Relaxed structures: WSeTe

A uniaxial stress strained a sheet of WSeTe in its plane, at right angles to a shortest lattice vector. Positive strain is tensile. The atoms and the rest of the lattice relaxed, so that the only stress is the imposed one.

A sheet of WSeTe, -1% uniaxial strain in its plane, at right angles to a shortest lattice vector, relaxed in PBEsol (GPAW):
6
Lattice="0 3.3819 0 -5.7654 0 0 0 0 16.7829" pbc="T T F"
Te -1.916 0 6.504
Se -4.806 1.691 6.773
W -3.847 0 8.389
W -0.965 1.691 8.394
Se -1.924 0 10.01
Te -4.799 1.691 10.279

A sheet of WSeTe, +1% uniaxial strain in its plane, at right angles to a shortest lattice vector, relaxed in PBEsol (GPAW):
6
Lattice="0 3.371 0 -5.8819 0 0 0 0 16.7829" pbc="T T F"
Te -1.958 0 6.515
Se -4.907 1.686 6.784
W -3.918 0 8.389
W -0.977 1.686 8.394
Se -1.966 0 9.999
Te -4.899 1.686 10.268

A sheet of WSeTe, +2% uniaxial strain in its plane, at right angles to a shortest lattice vector, relaxed in PBEsol (GPAW):
6
Lattice="0 3.3662 0 -5.9401 0 0 0 0 16.7829" pbc="T T F"
Te -1.979 0 6.521
Se -4.957 1.683 6.789
W -3.954 0 8.389
W -0.984 1.683 8.394
Se -1.987 0 9.994
Te -4.949 1.683 10.262

A sheet of WSeTe, +2% uniaxial strain in its plane, at right angles to a shortest lattice vector, other dimensions held, relaxed in PBEsol (GPAW):
6
Lattice="0 3.3762 0 -5.9401 0 0 0 0 16.7829" pbc="T T F"
Te -1.979 0 6.523
Se -4.957 1.688 6.791
W -3.955 0 8.389
W -0.984 1.688 8.394
Se -1.987 0 9.991
Te -4.949 1.688 10.26
